Relaxed structures: PbSn

Films of PbSn with (100) faces were cut to different thicknesses. Each has the bulk's composition, and bare surfaces. Indices refer to the conventional cell of the ordered crystal (Pmma). On the cubic axes of the simpler crystal in which Pb and Sn aren't told apart, (100) is of the type {110}. The in-plane lattice was held at the bulk's, and all atoms relaxed.

The (100) surface of PbSn (Pmma), 4.7 Å film, relaxed in PBEsol (Quantum ESPRESSO):
4
Lattice="4.7617 0 0 0 6.708 0 0 0 15.3668" pbc="T T F"
Pb 2.381 0.031 6.102
Sn 0 1.615 7.708
Sn 0 5.093 7.659
Pb 2.381 6.677 9.265

The (100) surface of PbSn (Pmma), 7.1 Å film, relaxed in PBEsol (Quantum ESPRESSO):
6
Lattice="4.7617 0 0 0 6.708 0 0 0 17.7336" pbc="T T F"
Sn 0 3.914 6.1
Pb 2.381 5.452 7.124
Pb 2.381 1.278 8.867
Sn 0 3.378 8.867
Pb 2.381 5.452 10.61
Sn 0 3.914 11.634

The (100) surface of PbSn (Pmma), 9.5 Å film, relaxed in PBEsol (Quantum ESPRESSO):
8
Lattice="4.7617 0 0 0 6.708 0 0 0 20.1005" pbc="T T F"
Sn 0 4.314 6.263
Pb 2.381 5.283 7.744
Sn 0 2.872 8.708
Pb 2.381 1.28 9.142
Pb 2.381 5.428 10.959
Sn 0 3.836 11.392
Pb 2.381 1.425 12.357
Sn 0 2.394 13.838

The (100) surface of PbSn (Pmma), 11.8 Å film, relaxed in PBEsol (Quantum ESPRESSO):
10
Lattice="4.7617 0 0 0 6.708 0 0 0 22.4673" pbc="T T F"
Sn 0 3.968 6.19
Pb 2.381 5.432 7.077
Pb 2.381 1.079 8.847
Sn 0 2.805 8.804
Sn 0 4.274 11.234
Pb 2.381 5.963 11.234
Pb 2.381 1.079 13.62
Sn 0 2.805 13.663
Pb 2.381 5.432 15.39
Sn 0 3.968 16.278
